Computed properties of Ba2AlSnP (P21/m)

Ba2AlSnP was built from Ba2GaSnP (P21/m) by replacing Ga by Al.

We optimised the atoms and lattice with plane-wave r2SCAN in VASP, keeping the symmetry. We then ran the hybrid HSE06 (VASP) on the result. For comparison we relaxed it with PBEsol (VASP) and the machine-learned potential SevenNet-0.

Computing times, on virtual CPUs of a shared Intel Xeon server
Method | k-points | One run
r2SCAN (VASP) | 4×6×3 | 6.8 min on 6 CPUs
PBEsol (VASP) | 4×6×3 | 5.9 min on 2 CPUs
MS0 (VASP) | 4×6×3 | 8.6 min on 2 CPUs
HSE06 (VASP) | 2×4×2 | 5.9 min on 16 CPUs
SevenNet-0 | n/a | under 1 s on 1 CPU
One run is the wall time to compute the 10-atom cell from scratch, at fixed geometry with those k-points, plus any analysis of its bands, orbitals and charges, which differs between methods.

The formation energy's elemental references include orthorhombic P.

The crystal is monoclinic (P21/m). Its primitive cell in extended XYZ format, in Å:
10
Lattice="7.9761 0 0.0155 0 4.6087 0 -3.0812 0 9.6256" pbc="T T T"
P 4.015 3.457 7.96
P 0.88 1.152 1.681
Al 1.885 3.457 7.143
Al 3.01 1.152 2.498
Sn 4.403 3.457 2.896
Sn 0.492 1.152 6.745
Ba 0.307 3.457 3.818
Ba 4.588 1.152 5.823
Ba -1.149 3.457 9.299
Ba 6.044 1.152 0.342

At 0 K, SevenNet-0 finds no imaginary vibration in a supercell of 40 atoms.

Method | Band gap (eV) | Formation energy (eV/atom) | Volume per atom (Å³) | Bulk modulus (GPa)
r2SCAN | 0.24 | −0.915 | 35.41 | n/a
HSE06 | 0.48 | n/a | n/a | n/a
PBEsol | 0.03 | −0.763 | 33.75 | n/a
SevenNet-0 | n/a | −0.833 | 35.93 | 28